SmCe (P4/mmm)

This crystal was built from SmLa (P4/mmm; itself made from La by substitution) by replacing La by Ce.

Structure relaxed by PBEsol in the program VASP. Relaxed separately: the machine-learned potential PET-OMat-S.

Computing times, on virtual CPUs of a shared server
Method | k-points | One run
PBEsol (VASP) | 11×11×8 | 8.8 min on 6 CPUs
PET-OMat-S | n/a | under 1 s on 1 CPU
One run is the wall time to compute the 2-atom cell from scratch, at fixed geometry with those k-points, plus any analysis of its bands, orbitals and charges, which differs between methods.

A machine-learned potential finds that this structure, once disturbed, distorts and gains at least 14 meV per atom. The density of states is a broadened average over interpolated bands, and can be 20% or more from the value at the Fermi level itself. PBEsol: Without U the 4f levels lie too near the Fermi level. The Fermi velocity is from interpolated bands, which at times puts it 10 to 20% too low. The spins were started parallel, and another order may lie lower.

{"space_group": "P4/mmm (No. 123)", "abc_angstrom": [3.331, 3.331, 4.893], "angles": [90, 90, 90], "sites": [["Ce", "1a", 0, 0, 0], ["Sm", "1d", 0.5, 0.5, 0.5]]}

Property | Method and value
Formation energy (eV/atom) | PBEsol gives 0.162, PET-OMat-S gives 0.104
Spin moment per atom (μB) | PBEsol gives 3.15
Volume per atom (Å³) | PBEsol gives 27.14, PET-OMat-S gives 31.67
Bulk modulus (GPa) | PET-OMat-S gives 29
Density of states at E_F (states/eV per atom) | PBEsol gives 5.11
Mean Fermi velocity (10⁵ m/s) | PBEsol gives 1.2

It has no band gap in PBEsol, and the states at the Fermi level are mainly Sm f and Ce f. All-electron PBEsol in the program FLEUR has no result, as it didn't converge within the allowed steps.

At 0 K, PET-OMat-S finds a vibration that is very soft or unstable. In PBEsol it is unstable against its elements.